Relaxed structures: SnPt4Se10

Biaxial strain was applied to a sheet of SnPt4Se10 in its plane. Positive strain is tensile. Only the atoms relaxed in the strained cells.

A sheet of SnPt4Se10, relaxed in PBEsol (VASP):
15
Lattice="16.174 0.0001 0 -0.4286 3.6986 0 0 0 15.9384" pbc="T T F"
Se 10.589 3.101 6.46
Se 7.269 0.842 6.599
Se 1.062 0.123 6.669
Se 13.852 1.605 6.657
Se 4.021 2.34 6.685
Pt 3.179 0.368 7.976
Sn 9.572 1.109 7.969
Pt -0.208 1.85 7.963
Pt 6.133 2.585 7.988
Pt 12.583 3.332 7.95
Se 5.293 0.613 9.281
Se 11.876 1.376 9.339
Se 1.909 2.095 9.269
Se 14.696 3.577 9.253
Se 8.127 2.816 9.478

A sheet of SnPt4Se10, +1% biaxial strain in its plane, relaxed in PBEsol (VASP):
15
Lattice="16.336 0.0001 0 -0.4329 3.7356 0 0 0 15.9384" pbc="T T F"
Se 10.703 3.133 6.48
Se 7.335 0.85 6.617
Se 1.072 0.124 6.69
Se 13.994 1.622 6.677
Se 4.057 2.363 6.703
Pt 3.21 0.372 7.975
Sn 9.668 1.12 7.969
Pt -0.209 1.869 7.963
Pt 6.191 2.61 7.986
Pt 12.713 3.366 7.952
Se 1.929 2.116 9.248
Se 14.847 3.613 9.235
Se 5.343 0.619 9.261
Se 12.001 1.391 9.321
Se 8.201 2.843 9.459

A sheet of SnPt4Se10, +2% biaxial strain in its plane, relaxed in PBEsol (VASP):
15
Lattice="16.4978 0.0001 0 -0.4372 3.7726 0 0 0 15.9384" pbc="T T F"
Se 10.817 3.165 6.499
Se 7.402 0.858 6.634
Se 1.083 0.125 6.71
Se 14.136 1.638 6.697
Se 4.094 2.386 6.721
Pt 3.24 0.375 7.974
Sn 9.764 1.131 7.969
Pt -0.21 1.887 7.964
Pt 6.249 2.636 7.984
Pt 12.842 3.4 7.954
Se 5.392 0.625 9.241
Se 1.948 2.137 9.228
Se 14.998 3.65 9.218
Se 12.127 1.405 9.305
Se 8.274 2.87 9.439

A sheet of SnPt4Se10, +3% biaxial strain in its plane, relaxed in PBEsol (VASP):
15
Lattice="16.6595 0.0001 0 -0.4415 3.8096 0 0 0 15.9384" pbc="T T F"
Se 10.931 3.197 6.519
Se 1.094 0.127 6.73
Se 7.467 0.865 6.65
Se 14.279 1.655 6.717
Se 4.129 2.409 6.739
Pt 3.271 0.379 7.974
Sn 9.86 1.143 7.969
Pt -0.211 1.906 7.964
Pt 6.306 2.661 7.983
Pt 12.972 3.434 7.956
Se 5.441 0.631 9.222
Se 1.967 2.158 9.208
Se 15.149 3.686 9.2
Se 12.253 1.42 9.288
Se 8.347 2.898 9.419
